Trigonal Sn2Pb2SeTe3 from first principles

This crystal was modelled from Sn2Hg2SeTe3 (P3m1; itself made from Ga2SeS by substitution) by replacing Hg by Pb.

Method
VASP relaxed the cell in rev-vdW-DF2, with PBE PAW potentials (Se, Sn_d, Te, Pb_d), a 450 eV cutoff, Gaussian smearing of 0.1 eV. That geometry also served for the hybrid HSE06 (VASP) and MVS (VASP). A copy was also relaxed with r2SCAN+rVV10 (VASP).

Computing times, on virtual CPUs of a shared Intel Xeon server
Method | k-points | One run
rev-vdW-DF2 (VASP) | 9×9×2 | 3.3 min on 2 CPUs
MVS (VASP) | 9×9×2 | 9.9 min on 2 CPUs
r2SCAN+rVV10 (VASP) | 9×9×2 | 3 min on 16 CPUs
HSE06 (VASP) | 5×5×1 | 4.6 min on 12 CPUs
One run is the wall time to compute the 8-atom cell from scratch, at fixed geometry with those k-points, plus any analysis of its bands, orbitals and charges, which differs between methods.

An atom moved by 0.9 Å as the cell relaxed, so its bonds may not be those that it was built with. The cell's proportions changed by 25% as it relaxed. A machine-learned potential finds that this structure, once disturbed, distorts and gains at least 60 meV per atom. Spin-orbit coupling is left out of the properties listed below, though the crystal holds Pb and Te. MVS is the meta-GGA “made very simple”, a forerunner of SCAN.

Properties
Method | Band gap (eV) | Formation energy (eV/atom) | Volume per atom (Å³)
rev-vdW-DF2 | 0.08 | −0.175 | 39.68
HSE06 | 0.49 | n/a | n/a
MVS | 0.50 | n/a | n/a
r2SCAN+rVV10 | 0.41 | −0.226 | 39.90

Structure
data_Sn2Pb2SeTe3
_symmetry_space_group_name_H-M 'P3m1'
_symmetry_Int_Tables_number 156
_cell_length_a 4.171
_cell_length_b 4.171
_cell_length_c 21.067
_cell_angle_alpha 90
_cell_angle_beta 90
_cell_angle_gamma 120
loop_
_atom_site_label
_atom_site_fract_x
_atom_site_fract_y
_atom_site_fract_z
Se1 0.3333 0.6667 0.4207
Sn1 0.3333 0.6667 0.6497
Sn2 0.3333 0.6667 0.8442
Te1 0 0 0.925
Te2 0.3333 0.6667 0.0791
Te3 0 0 0.5693
Pb1 0 0 0.349
Pb2 0 0 0.1629